Relaxed structures: ScIn2AlO6

Biaxial strain was applied to ScIn2AlO6 in the (0001) plane. Positive strain is tensile. The atoms and the rest of the lattice relaxed, so that the only stress is the imposed one.

ScIn2AlO6 (R3), -2.4% biaxial strain in the (0001) plane, relaxed in PBEsol (GPAW):
{"group": "R3", "cell": {"a": 5.149, "c": 14.374}, "sites": [["Al", "3a", 0, 0, 0.6528], ["In", "3a", 0, 0, 0.1431], ["In", "3a", 0, 0, 0.862], ["O", "9b", 0.0031, 0.6275, 0.9198], ["O", "9b", 0.0463, 0.3787, 0.4101], ["Sc", "3a", 0, 0, 0.3525]]}

ScIn2AlO6 (R3), -1.2% biaxial strain in the (0001) plane, relaxed in PBEsol (GPAW):
{"group": "R3", "cell": {"a": 5.212, "c": 14.212}, "sites": [["Al", "3a", 0, 0, 0.6522], ["In", "3a", 0, 0, 0.142], ["In", "3a", 0, 0, 0.8629], ["O", "9b", 0.0039, 0.6282, 0.9197], ["O", "9b", 0.0469, 0.3794, 0.4101], ["Sc", "3a", 0, 0, 0.3535]]}

ScIn2AlO6 (R3), +1.2% biaxial strain in the (0001) plane, relaxed in PBEsol (GPAW):
{"group": "R3", "cell": {"a": 5.339, "c": 13.906}, "sites": [["Al", "3a", 0, 0, 0.3488], ["In", "3a", 0, 0, 0.1355], ["In", "3a", 0, 0, 0.86], ["O", "9b", 0.0003, 0.286, 0.2566], ["O", "9b", 0.0422, 0.7035, 0.4138], ["Sc", "3a", 0, 0, 0.6445]]}

ScIn2AlO6 (R3), +2.4% biaxial strain in the (0001) plane, relaxed in PBEsol (GPAW):
{"group": "R3", "cell": {"a": 5.402, "c": 13.762}, "sites": [["Al", "3a", 0, 0, 0.3492], ["In", "3a", 0, 0, 0.1348], ["In", "3a", 0, 0, 0.861], ["O", "9b", 0.0421, 0.7025, 0.4138], ["O", "9b", 0.0478, 0.3811, 0.9233], ["Sc", "3a", 0, 0, 0.6435]]}

ScIn2AlO6 (R3), +2.4% biaxial strain in the (0001) plane, other dimensions held, relaxed in PBEsol (GPAW):
{"group": "R3", "cell": {"a": 5.402, "c": 14.057}, "sites": [["Al", "3a", 0, 0, 0.3487], ["In", "3a", 0, 0, 0.1364], ["In", "3a", 0, 0, 0.8602], ["O", "9b", 0.0006, 0.2864, 0.2565], ["O", "9b", 0.0414, 0.7018, 0.4133], ["Sc", "3a", 0, 0, 0.6452]]}
